Relaxed structures: Ge6SSe3Te2

In Ge6SSe3Te2, one Te atom in 6 (site 2 of 2) was replaced by P, I or Bi. All runs used one cell of 36 atoms, in which the atoms and the lattice relaxed.

P substituting for Te (site 2 of 2) in Ge6SSe3Te2 (P3m1), 1 in 6, relaxed in r2SCAN (VASP):
{"group": "P31m", "cell": {"a": 6.791, "c": 21.983}, "sites": [["Ge", "1a", 0, 0, 0.3227], ["Ge", "1a", 0, 0, 0.8224], ["Ge", "2b", "1/3", "2/3", 0.3215], ["Ge", "2b", "1/3", "2/3", 0.8223], ["Ge", "3c", 0, 0.3256, 0.9842], ["Ge", "3c", 0, 0.3334, 0.487], ["Ge", "3c", 0, 0.6665, 0.6679], ["Ge", "3c", 0, 0.703, 0.1501], ["P", "1a", 0, 0, 0.0882], ["S", "3c", 0, 0.3321, 0.7693], ["Se", "3c", 0, 0.3328, 0.262], ["Se", "3c", 0, 0.6618, 0.9236], ["Se", "3c", 0, 0.6663, 0.4272], ["Te", "1a", 0, 0, 0.597], ["Te", "2b", "1/3", "2/3", 0.0873], ["Te", "2b", "1/3", "2/3", 0.5969]]}

P substituting for Te (site 2 of 2) in Ge6SSe3Te2 (P3m1), 1 in 6, relaxed in PBEsol (GPAW) (doubtful: it relaxed to a cell whose proportions differ from the given one's by over 8%):
{"group": "P31m", "cell": {"a": 6.826, "c": 19.675}, "sites": [["Ge", "1a", 0, 0, 0.3266], ["Ge", "1a", 0, 0, 0.8282], ["Ge", "2b", "1/3", "2/3", 0.3248], ["Ge", "2b", "1/3", "2/3", 0.827], ["Ge", "3c", 0, 0.3109, 0.9913], ["Ge", "3c", 0, 0.333, 0.4911], ["Ge", "3c", 0, 0.6666, 0.6771], ["Ge", "3c", 0, 0.7033, 0.1572], ["P", "1a", 0, 0, 0.081], ["S", "3c", 0, 0.3344, 0.762], ["Se", "3c", 0, 0.3335, 0.2551], ["Se", "3c", 0, 0.6621, 0.9171], ["Se", "3c", 0, 0.6655, 0.4199], ["Te", "1a", 0, 0, 0.5934], ["Te", "2b", "1/3", "2/3", 0.0839], ["Te", "2b", "1/3", "2/3", 0.5935]]}

I substituting for Te (site 2 of 2) in Ge6SSe3Te2 (P3m1), 1 in 6, relaxed in r2SCAN (VASP):
{"group": "P31m", "cell": {"a": 6.931, "c": 21.391}, "sites": [["Ge", "1a", 0, 0, 0.325], ["Ge", "1a", 0, 0, 0.8147], ["Ge", "2b", "1/3", "2/3", 0.3288], ["Ge", "2b", "1/3", "2/3", 0.8158], ["Ge", "3c", 0, 0.332, 0.4854], ["Ge", "3c", 0, 0.3346, 0.9779], ["Ge", "3c", 0, 0.6405, 0.1716], ["Ge", "3c", 0, 0.6667, 0.6645], ["I", "1a", 0, 0, 0.0946], ["S", "3c", 0, 0.3365, 0.7626], ["Se", "3c", 0, 0.3403, 0.2653], ["Se", "3c", 0, 0.6675, 0.918], ["Se", "3c", 0, 0.6684, 0.4243], ["Te", "1a", 0, 0, 0.5917], ["Te", "2b", "1/3", "2/3", 0.0955], ["Te", "2b", "1/3", "2/3", 0.5924]]}

I substituting for Te (site 2 of 2) in Ge6SSe3Te2 (P3m1), 1 in 6, relaxed in PBEsol (GPAW) (doubtful: it relaxed to a cell whose proportions differ from the given one's by over 8%):
{"group": "P31m", "cell": {"a": 6.949, "c": 19.562}, "sites": [["Ge", "1a", 0, 0, 0.3347], ["Ge", "1a", 0, 0, 0.8191], ["Ge", "2b", "1/3", "2/3", 0.333], ["Ge", "2b", "1/3", "2/3", 0.8206], ["Ge", "3c", 0, 0.3323, 0.4927], ["Ge", "3c", 0, 0.3445, 0.981], ["Ge", "3c", 0, 0.6448, 0.1741], ["Ge", "3c", 0, 0.6661, 0.675], ["I", "1a", 0, 0, 0.086], ["S", "3c", 0, 0.332, 0.7572], ["Se", "3c", 0, 0.335, 0.2591], ["Se", "3c", 0, 0.6669, 0.9113], ["Se", "3c", 0, 0.6688, 0.4196], ["Te", "1a", 0, 0, 0.5907], ["Te", "2b", "1/3", "2/3", 0.0853], ["Te", "2b", "1/3", "2/3", 0.5909]]}

Bi substituting for Te (site 2 of 2) in Ge6SSe3Te2 (P3m1), 1 in 6, relaxed in r2SCAN (VASP):
{"group": "P31m", "cell": {"a": 6.871, "c": 21.819}, "sites": [["Bi", "1a", 0, 0, 0.0844], ["Ge", "1a", 0, 0, 0.3264], ["Ge", "1a", 0, 0, 0.8188], ["Ge", "2b", "1/3", "2/3", 0.3268], ["Ge", "2b", "1/3", "2/3", 0.818], ["Ge", "3c", 0, 0.3239, 0.9786], ["Ge", "3c", 0, 0.3333, 0.4881], ["Ge", "3c", 0, 0.667, 0.6663], ["Ge", "3c", 0, 0.668, 0.1579], ["S", "3c", 0, 0.3351, 0.7658], ["Se", "3c", 0, 0.3332, 0.2671], ["Se", "3c", 0, 0.6671, 0.4286], ["Se", "3c", 0, 0.6694, 0.9185], ["Te", "1a", 0, 0, 0.5952], ["Te", "2b", "1/3", "2/3", 0.0907], ["Te", "2b", "1/3", "2/3", 0.5956]]}

Bi substituting for Te (site 2 of 2) in Ge6SSe3Te2 (P3m1), 1 in 6, relaxed in PBEsol (GPAW) (doubtful: it relaxed to a cell whose proportions differ from the given one's by over 8%):
{"group": "P31m", "cell": {"a": 6.873, "c": 19.95}, "sites": [["Bi", "1a", 0, 0, 0.0837], ["Ge", "1a", 0, 0, 0.3293], ["Ge", "1a", 0, 0, 0.8226], ["Ge", "2b", "1/3", "2/3", 0.3303], ["Ge", "2b", "1/3", "2/3", 0.8209], ["Ge", "3c", 0, 0.3264, 0.9823], ["Ge", "3c", 0, 0.3336, 0.4917], ["Ge", "3c", 0, 0.6655, 0.1654], ["Ge", "3c", 0, 0.6669, 0.6745], ["S", "3c", 0, 0.3348, 0.7597], ["Se", "3c", 0, 0.3334, 0.2611], ["Se", "3c", 0, 0.6671, 0.4226], ["Se", "3c", 0, 0.6684, 0.9126], ["Te", "1a", 0, 0, 0.5933], ["Te", "2b", "1/3", "2/3", 0.0861], ["Te", "2b", "1/3", "2/3", 0.5935]]}
